Relaxed structures: Cs2RbK2CuSb2

One point defect at a time was put into Cs2RbK2CuSb2: Cs-on-K antisite; Cu vacancy; Rb vacancy. The perfect cell has 32 atoms. Its lattice was held, and the atoms relaxed.

Cs2RbK2CuSb2 (R-3m), relaxed in r2SCAN (VASP):
{"group": "R-3m", "cell": {"a": 6.211, "c": 28.383}, "sites": [["Cs", "6c", 0, 0, 0.1411], ["Cu", "3b", 0, 0, 0.5], ["K", "6c", 0, 0, 0.286], ["Rb", "3a", 0, 0, 0], ["Sb", "6c", 0, 0, 0.4116]]}

Cs2RbK2CuSb2 (R-3m), relaxed in PBEsol (Quantum ESPRESSO):
{"group": "R-3m", "cell": {"a": 6.087, "c": 28.015}, "sites": [["Cs", "6c", 0, 0, 0.1407], ["Cu", "3b", 0, 0, 0.5], ["K", "6c", 0, 0, 0.2851], ["Rb", "3a", 0, 0, 0], ["Sb", "6c", 0, 0, 0.411]]}

A neutral Cs-on-K antisite in Cs2RbK2CuSb2 (R-3m), 32-atom cell, relaxed in r2SCAN (VASP):
{"group": "R3m", "cell": {"a": 12.422, "c": 28.383}, "sites": [["Cs", "3a", 0, 0, 0.1454], ["Cs", "3a", 0, 0, 0.717], ["Cs", "3a", 0, 0, 0.8631], ["Cs", "9b", 0.167, 0.334, 0.1903], ["Cs", "9b", 0.1673, 0.3346, 0.4737], ["Cu", "3a", 0, 0, 0.4975], ["Cu", "9b", 0.1668, 0.3337, 0.8339], ["K", "3a", 0, 0, 0.2845], ["K", "9b", 0.0001, 0.5, 0.7141], ["K", "9b", 0.1677, 0.3355, 0.6196], ["Rb", "3a", 0, 0, 0.0058], ["Rb", "9b", 0.0059, 0.5029, 0.9977], ["Sb", "3a", 0, 0, 0.4093], ["Sb", "3a", 0, 0, 0.5856], ["Sb", "9b", 0.1671, 0.3342, 0.9222], ["Sb", "9b", 0.1729, 0.3459, 0.7458]]}

A neutral Cs-on-K antisite in Cs2RbK2CuSb2 (R-3m), 32-atom cell, relaxed in PBEsol (Quantum ESPRESSO):
{"group": "R3m", "cell": {"a": 12.175, "c": 28.015}, "sites": [["Cs", "3a", 0, 0, 0.2171], ["Cs", "3a", 0, 0, 0.3634], ["Cs", "3a", 0, 0, 0.6444], ["Cs", "9b", 0.1669, 0.3339, 0.6911], ["Cs", "9b", 0.1674, 0.3348, 0.9731], ["Cu", "3a", 0, 0, 0.9975], ["Cu", "9b", 0.0002, 0.5001, 0.0006], ["K", "3a", 0, 0, 0.7836], ["K", "9b", 0.1667, 0.3333, 0.5483], ["K", "9b", 0.1675, 0.3351, 0.1186], ["Rb", "3a", 0, 0, 0.5052], ["Rb", "9b", 0.0055, 0.5028, 0.4981], ["Sb", "3a", 0, 0, 0.0863], ["Sb", "3a", 0, 0, 0.9088], ["Sb", "9b", 0.1671, 0.3341, 0.4228], ["Sb", "9b", 0.1725, 0.3449, 0.2452]]}

A neutral Cu vacancy in Cs2RbK2CuSb2 (R-3m), 32-atom cell, spin-polarized, relaxed in r2SCAN (VASP):
{"group": "R-3m", "cell": {"a": 12.422, "c": 28.383}, "sites": [["Cs", "6c", 0, 0, 0.3581], ["Cs", "18h", 0.0051, 0.5025, 0.6412], ["Cu", "9e", 0, 0.5, 0], ["K", "6c", 0, 0, 0.2153], ["K", "18h", 0.0001, 0.5, 0.7864], ["Rb", "3b", 0, 0, 0.5], ["Rb", "9d", 0, 0.5, 0.5], ["Sb", "6c", 0, 0, 0.0885], ["Sb", "18h", 0.0001, 0.5, 0.0882]]}

A neutral Cu vacancy in Cs2RbK2CuSb2 (R-3m), 32-atom cell, spin-polarized, relaxed in PBEsol (Quantum ESPRESSO):
{"group": "R-3m", "cell": {"a": 12.175, "c": 28.015}, "sites": [["Cs", "6c", 0, 0, 0.3583], ["Cs", "18h", 0.005, 0.5025, 0.6408], ["Cu", "9e", 0, 0.5, 0], ["K", "6c", 0, 0, 0.2151], ["K", "18h", 0.0008, 0.5004, 0.7853], ["Rb", "3b", 0, 0, 0.5], ["Rb", "9d", 0, 0.5, 0.5], ["Sb", "6c", 0, 0, 0.0871], ["Sb", "18h", 0, 0.5, 0.9112]]}

A neutral Rb vacancy in Cs2RbK2CuSb2 (R-3m), 32-atom cell, spin-polarized, relaxed in r2SCAN (VASP):
{"group": "R-3m", "cell": {"a": 12.422, "c": 28.383}, "sites": [["Cs", "6c", 0, 0, 0.1304], ["Cs", "18h", 0.0009, 0.5005, 0.8576], ["Cu", "3b", 0, 0, 0.5], ["Cu", "9d", 0, 0.5, 0.5], ["K", "6c", 0, 0, 0.2858], ["K", "18h", 0.0213, 0.5106, 0.7108], ["Rb", "9e", 0, 0.5, 0], ["Sb", "6c", 0, 0, 0.4118], ["Sb", "18h", 0.0105, 0.5053, 0.4126]]}

A neutral Rb vacancy in Cs2RbK2CuSb2 (R-3m), 32-atom cell, spin-polarized, relaxed in PBEsol (Quantum ESPRESSO):
{"group": "R-3m", "cell": {"a": 12.175, "c": 28.015}, "sites": [["Cs", "6c", 0, 0, 0.1301], ["Cs", "18h", 0.001, 0.5005, 0.8584], ["Cu", "3b", 0, 0, 0.5], ["Cu", "9d", 0, 0.5, 0.5], ["K", "6c", 0, 0, 0.285], ["K", "18h", 0.022, 0.511, 0.7113], ["Rb", "9e", 0, 0.5, 0], ["Sb", "6c", 0, 0, 0.4112], ["Sb", "18h", 0.0105, 0.5052, 0.412]]}
